Trigonal Cd5Zn3SSe7 from first principles

The starting structure is that of CdSe (F-43m), with 1/8 of the Se replaced by S and 3/8 of the Cd replaced by Zn in one ordered arrangement.

We optimised the atoms and lattice with plane-wave PBEsol in Quantum ESPRESSO, keeping the symmetry. For comparison we relaxed it with the machine-learned potential PET-OMat-S.

Computing times, on virtual CPUs of a shared server
Method | k-points | One run
PBEsol (Quantum ESPRESSO) | 7×7×7 | 7.3 min on 16 CPUs
PET-OMat-S | n/a | under 1 s on 1 CPU
One run is the wall time to compute the 16-atom cell from scratch, at fixed geometry with those k-points, plus any analysis of its bands, orbitals and charges, which differs between methods.

The formation energy's elemental references include the S8 molecule.

data_Cd5Zn3SSe7
_symmetry_space_group_name_H-M 'R3m'
_symmetry_Int_Tables_number 160
_cell_length_a 4.149
_cell_length_b 4.149
_cell_length_c 82.115
_cell_angle_alpha 90
_cell_angle_beta 90
_cell_angle_gamma 120
loop_
_atom_site_label
_atom_site_fract_x
_atom_site_fract_y
_atom_site_fract_z
S1 0 0 0.9654
Zn1 0 0 0.5039
Zn2 0 0 0.8758
Zn3 0 0 0.2477
Se1 0 0 0.3417
Se2 0 0 0.7193
Se3 0 0 0.0968
Se4 0 0 0.4742
Se5 0 0 0.846
Se6 0 0 0.2179
Se7 0 0 0.5899
Cd1 0 0 0.996
Cd2 0 0 0.3736
Cd3 0 0 0.7511
Cd4 0 0 0.1287
Cd5 0 0 0.622

Zn has 4 Se at 2.43 to 2.50 Å.

Property | PBEsol | PET-OMat-S
Band gap (eV) | 0.50 | n/a
Formation energy (eV/atom) | −0.585 | −0.639
Volume per atom (Å³) | 25.50 | 27.03
Bulk modulus (GPa) | n/a | 48

In PBEsol the gap is direct; the valence edge is mainly Se p; the conduction edge is mainly Cd s, Zn s and Se s. Local-orbital vdW-DF-cx in the program SIESTA disagrees on the band gap, giving 0.76 eV.

At 0 K, PET-OMat-S finds no imaginary vibration in a supercell of 64 atoms.